Computed properties of PbNb2O6 (P-31m)

PbNb2O6 was modelled from PbSb2O6 (P-31m) by replacing Sb by Nb.

We optimised the atoms and lattice with plane-wave PBEsol in VASP, keeping the symmetry. We then ran the hybrid HSE06@PBE (GPAW) and r2SCAN (VASP) on the result. For comparison we relaxed it with the machine-learned potential PET-OMAD-S.

Computing times, on virtual CPUs of a shared Intel Xeon server
Method | k-points | One run
PBEsol (VASP) | 6×6×5 | not given
r2SCAN (VASP) | 6×6×5 | not given
HSE06@PBE (GPAW) | 3×3×3 | 2.5 min on 2 CPUs
PET-OMAD-S | n/a | under 1 s on 1 CPU
One run is the wall time to compute the 9-atom cell from scratch, at fixed geometry with those k-points, plus any analysis of its bands, orbitals and charges, which differs between methods.

A machine-learned potential finds that this structure, once disturbed, distorts and gains at least 7 meV per atom. Spin-orbit coupling is left out of the properties listed below, though the crystal holds Pb.

Property | Method and value
Band gap (eV) | PBEsol gives 2.02, HSE06@PBE gives 3.51, r2SCAN gives 2.34
Formation energy (eV/atom) | PBEsol gives −2.469
Volume per atom (Å³) | PBEsol gives 14.26, PET-OMAD-S gives 14.27
Mean static permittivity | PBEsol gives 43.7
Bulk modulus (GPa) | PBEsol gives 102, PET-OMAD-S gives 94
Harmonic-mean electron mass (m_e) | PBEsol gives 0.988, r2SCAN gives 1.070

In PBEsol the gap is indirect; the valence edge is mainly O p and Pb s; the conduction edge is mainly Nb d.

At 0 K, PBEsol finds it unstable, with imaginary vibration at the zone centre (down to 94i cm⁻¹).

The crystal is trigonal (P-31m). Its primitive cell in extended XYZ format, in Å:
9
Lattice="5.3044 0 0 -2.6522 4.5937 0 0 0 5.2663" pbc="T T T"
O 1.013 1.754 3.729
O 3.279 0 3.729
O -1.64 2.84 3.729
O 2.025 0 1.537
O -1.013 1.754 1.537
O 1.64 2.84 1.537
Nb 2.652 1.531 2.633
Nb 0 3.063 2.633
Pb 0 0 0

Nb has 6 O at 1.98 Å; Pb has 6 O at 2.54 Å.